Relaxed structures: InBi

Biaxial strain was applied to InBi in the (001) plane. Positive strain is tensile. The atoms and the rest of the lattice relaxed, so that the only stress is the imposed one.

InBi (Pmmn), relaxed in PBEsol:
{"group": "Pmmn", "origin": 2, "cell": {"a": 5.549, "b": 6.201, "c": 3.371}, "sites": [["Bi", "2b", 0.25, 0.75, 0.7486], ["In", "2a", 0.25, 0.25, 0.7529]]}

InBi (Pmmn), -1% biaxial strain in the (001) plane, relaxed in PBEsol:
{"group": "Pmmn", "origin": 2, "cell": {"a": 5.494, "b": 6.139, "c": 3.401}, "sites": [["Bi", "2b", 0.25, 0.75, 0.7485], ["In", "2a", 0.25, 0.25, 0.7526]]}

InBi (Pmmn), -2% biaxial strain in the (001) plane, relaxed in PBEsol:
{"group": "Pmmn", "origin": 2, "cell": {"a": 5.438, "b": 6.077, "c": 3.451}, "sites": [["Bi", "2b", 0.25, 0.75, 0.7459], ["In", "2a", 0.25, 0.25, 0.7563]]}

InBi (Pmmn), -3% biaxial strain in the (001) plane, relaxed in PBEsol:
{"group": "Pmmn", "origin": 2, "cell": {"a": 5.383, "b": 6.015, "c": 3.526}, "sites": [["Bi", "2b", 0.25, 0.75, 0.6658], ["In", "2a", 0.25, 0.25, 0.8718]]}

InBi (Pmmn), -3% biaxial strain in the (001) plane, other dimensions held, relaxed in PBEsol:
{"group": "Pmmn", "origin": 2, "cell": {"a": 5.383, "b": 6.015, "c": 3.37}, "sites": [["Bi", "2b", 0.25, 0.75, 0.7464], ["In", "2a", 0.25, 0.25, 0.7554]]}
